Computed properties of WSbO4 (I41/a)

WSbO4 was derived from WBiO4 (I41/a) by replacing Bi by Sb.

How was it computed?
The geometry is from PBEsol (VASP, 520 eV cutoff) under symmetry constraints. Values from the machine-learned potential PET-OMat-S follow a separate relaxation.

Computing times, on virtual CPUs of a shared server
Method | k-points | One run
PBEsol (VASP) | 9×9×9 | 3.3 min on 4 CPUs
LAK (VASP) | 9×9×9 | 3.5 min on 16 CPUs
PET-OMat-S | n/a | under 1 s on 1 CPU
One run is the wall time to compute the 12-atom cell from scratch, at fixed geometry with those k-points, plus any analysis of its bands, orbitals and charges, which differs between methods.

A machine-learned potential finds that this structure, once disturbed, distorts and gains at least 109 meV per atom. The density of states is a broadened average over interpolated bands, and can be 20% or more from the value at the Fermi level itself.

Where are the atoms?
The crystal is tetragonal, I41/a (No. 88, origin choice 1), with a = 5.234 Å, c = 11.109 Å. Its sites are O 16f (0.245, 0.178, 0.0868); W 4a (0, 0, 0); Sb 4b (0, 0, 1/2).

What does the calculation predict?
Property | PBEsol | PET-OMat-S
Formation energy (eV/atom) | −1.602 | n/a
Volume per atom (Å³) | 12.68 | 13.12
Density of states within 0.4 eV of E_F (states/eV per atom) | 0.44 | n/a

It has no band gap in PBEsol, and the states at the Fermi level are mainly W d.

What is known of its stability?
At 0 K, PET-OMat-S finds it unstable, with imaginary vibration at the zone centre (down to 166i cm⁻¹).